Relaxed structures: Ca2Pt3InGa4

One point defect at a time was put into Ca2Pt3InGa4: Ca-on-Ga antisite (site 2 of 3); Ga vacancy (site 3 of 3); Pt vacancy (8-fold site). The perfect cell has 30 atoms. Its lattice was held, and the atoms relaxed.

Ca2Pt3InGa4 (P-4m2), relaxed in r2SCAN:
{"group": "P-4m2", "cell": {"a": 4.229, "c": 10.944}, "sites": [["Ca", "2g", 0, 0.5, 0.7411], ["Ga", "1c", 0.5, 0.5, 0.5], ["Ga", "1d", 0, 0, 0.5], ["Ga", "2g", 0, 0.5, 0.1481], ["In", "1b", 0.5, 0.5, 0], ["Pt", "1a", 0, 0, 0], ["Pt", "2g", 0, 0.5, 0.373]]}

Ca2Pt3InGa4 (P-4m2), relaxed in PBEsol:
{"group": "P-4m2", "cell": {"a": 4.191, "c": 10.96}, "sites": [["Ca", "2g", 0, 0.5, 0.7411], ["Ga", "1c", 0.5, 0.5, 0.5], ["Ga", "1d", 0, 0, 0.5], ["Ga", "2g", 0, 0.5, 0.1482], ["In", "1b", 0.5, 0.5, 0], ["Pt", "1a", 0, 0, 0], ["Pt", "2g", 0, 0.5, 0.3719]]}

A neutral Ca-on-Ga antisite (site 2 of 3) in Ca2Pt3InGa4 (P-4m2), 30-atom cell, relaxed in r2SCAN:
{"group": "C222", "cell": {"a": 5.98, "b": 17.941, "c": 10.944}, "sites": [["Ca", "2d", 0, 0, 0.5], ["Ca", "4k", 0.25, 0.25, 0.7514], ["Ca", "8l", 0.2423, 0.4124, 0.251], ["Ga", "2c", 0, 0.5, 0.5], ["Ga", "4h", 0, 0.1691, 0.5], ["Ga", "4h", 0, 0.3255, 0.5], ["Ga", "4k", 0.25, 0.25, 0.1399], ["Ga", "8l", 0.2408, 0.0795, 0.8521], ["In", "2b", 0, 0.5, 0], ["In", "4g", 0, 0.1646, 0], ["Pt", "2a", 0, 0, 0], ["Pt", "4g", 0, 0.337, 0], ["Pt", "4k", 0.25, 0.25, 0.3638], ["Pt", "8l", 0.2294, 0.4082, 0.6319]]}

A neutral Ca-on-Ga antisite (site 2 of 3) in Ca2Pt3InGa4 (P-4m2), 30-atom cell, relaxed in PBEsol:
{"group": "C222", "cell": {"a": 5.928, "b": 17.783, "c": 10.96}, "sites": [["Ca", "2d", 0, 0, 0.5], ["Ca", "4k", 0.25, 0.25, 0.7505], ["Ca", "8l", 0.2434, 0.413, 0.2506], ["Ga", "2c", 0, 0.5, 0.5], ["Ga", "4h", 0, 0.1687, 0.5], ["Ga", "4h", 0, 0.3266, 0.5], ["Ga", "4k", 0.25, 0.25, 0.1415], ["Ga", "8l", 0.2416, 0.0801, 0.8528], ["In", "2b", 0, 0.5, 0], ["In", "4g", 0, 0.1655, 0], ["Pt", "2a", 0, 0, 0], ["Pt", "4g", 0, 0.3363, 0], ["Pt", "4k", 0.25, 0.25, 0.3641], ["Pt", "8l", 0.2303, 0.4087, 0.6334]]}

A neutral Ga vacancy (site 3 of 3) in Ca2Pt3InGa4 (P-4m2), 30-atom cell, relaxed in r2SCAN:
29
Lattice="4.2288 4.2288 0 -4.2288 8.4577 0 0 0 10.9436" pbc="T T T"
In 2.218 6.331 0.041
In -2.16 6.353 0.015
Pt 0.097 8.376 0.063
Pt -0.063 4.459 0.196
Pt 0.022 12.567 0.182
Ga -2.007 8.751 1.434
Ga 2.072 3.958 1.479
Ga 2.114 8.451 1.763
Ca -0.027 2.067 2.856
Ca 0.098 10.634 2.853
Ca 0.037 6.332 2.968
Pt 2.204 4.161 4.019
Pt -2.088 8.533 3.987
Pt -2.066 4.234 4.248
Ga 0.126 4.169 5.528
Ga 2.268 6.271 5.531
Ga -2.152 6.431 5.526
Ga -4.157 8.457 5.527
Ga -0.02 8.529 5.525
Ga -2.037 10.569 5.508
Pt 0.061 6.347 6.819
Pt 0.172 2.096 7.023
Pt -0.032 10.601 7.069
Ca -2.06 4.239 8.079
Ca 2.304 4.379 8.148
Ca -2.088 8.331 8.141
Ga 0.063 6.356 9.319
Ga -0.415 10.493 9.653
In 0.701 2.2 9.823

A neutral Ga vacancy (site 3 of 3) in Ca2Pt3InGa4 (P-4m2), 30-atom cell, relaxed in PBEsol:
29
Lattice="4.1914 4.1914 0 -4.1914 8.3828 0 0 0 10.9605" pbc="T T T"
In -2.149 6.339 0.036
In 2.22 6.23 0.058
Pt 0.124 8.276 0.058
Pt -0.087 4.439 0.189
Pt 0.012 12.463 0.17
Ga -1.98 8.787 1.406
Ga 2.035 3.815 1.466
Ga 2.09 8.373 1.762
Ca -0.049 2.035 2.883
Ca 0.119 10.554 2.878
Ca 0.035 6.273 2.967
Pt 2.179 4.119 4.011
Pt -2.065 8.466 3.972
Pt -2.051 4.196 4.237
Ga 0.119 4.135 5.536
Ga 2.243 6.216 5.541
Ga -2.126 6.375 5.532
Ga -4.119 8.385 5.535
Ga -0.02 8.45 5.536
Ga -2.02 10.475 5.522
Pt 0.06 6.29 6.85
Pt 0.169 2.083 7.053
Pt -0.028 10.504 7.092
Ca -2.04 4.2 8.106
Ca 2.29 4.344 8.149
Ca -2.076 8.254 8.148
Ga 0.067 6.295 9.335
Ga -0.426 10.385 9.668
In 0.719 2.197 9.834

A neutral Pt vacancy (8-fold site) in Ca2Pt3InGa4 (P-4m2), 30-atom cell, relaxed in r2SCAN:
{"group": "C222", "cell": {"a": 5.98, "b": 17.941, "c": 10.944}, "sites": [["Ca", "4k", 0.25, 0.25, 0.7347], ["Ca", "8l", 0.2434, 0.0825, 0.2598], ["Ga", "2c", 0, 0.5, 0.5], ["Ga", "2d", 0, 0, 0.5], ["Ga", "4h", 0, 0.1646, 0.5], ["Ga", "4h", 0, 0.3358, 0.5], ["Ga", "4k", 0.25, 0.25, 0.1523], ["Ga", "8l", 0.228, 0.4099, 0.8524], ["In", "2b", 0, 0.5, 0], ["In", "4g", 0, 0.1655, 0], ["Pt", "4g", 0, 0.3262, 0], ["Pt", "4k", 0.25, 0.25, 0.3778], ["Pt", "8l", 0.2488, 0.4179, 0.6297]]}

A neutral Pt vacancy (8-fold site) in Ca2Pt3InGa4 (P-4m2), 30-atom cell, relaxed in PBEsol:
{"group": "C222", "cell": {"a": 5.928, "b": 17.783, "c": 10.96}, "sites": [["Ca", "4k", 0.25, 0.25, 0.7355], ["Ca", "8l", 0.244, 0.0827, 0.2608], ["Ga", "2c", 0, 0.5, 0.5], ["Ga", "2d", 0, 0, 0.5], ["Ga", "4h", 0, 0.1651, 0.5], ["Ga", "4h", 0, 0.3352, 0.5], ["Ga", "4k", 0.25, 0.25, 0.1516], ["Ga", "8l", 0.2293, 0.4104, 0.8519], ["In", "2b", 0, 0.5, 0], ["In", "4g", 0, 0.1651, 0], ["Pt", "4g", 0, 0.3269, 0], ["Pt", "4k", 0.25, 0.25, 0.3756], ["Pt", "8l", 0.249, 0.4177, 0.6301]]}
